Relaxed structures: Ge3SiO8

In Ge3SiO8, every Si atom was replaced by Ti, Sn or Hf. Each began in the structure of Ge3SiO8, and the atoms and the lattice relaxed within its symmetry.

Ge3TiO8 (Immm), held on the lattice of Ge3SiO8, relaxed in PBEsol (VASP):
{"group": "Immm", "cell": {"a": 5.674, "b": 6.167, "c": 6.188}, "sites": [["Ge", "2b", 0, 0.5, 0.5], ["Ge", "4f", 0.2481, 0.5, 0], ["O", "4g", 0, 0.3065, 0], ["O", "4h", 0, 0.195, 0.5], ["O", "8m", 0.2441, 0.5, 0.301], ["Ti", "2a", 0, 0, 0]]}
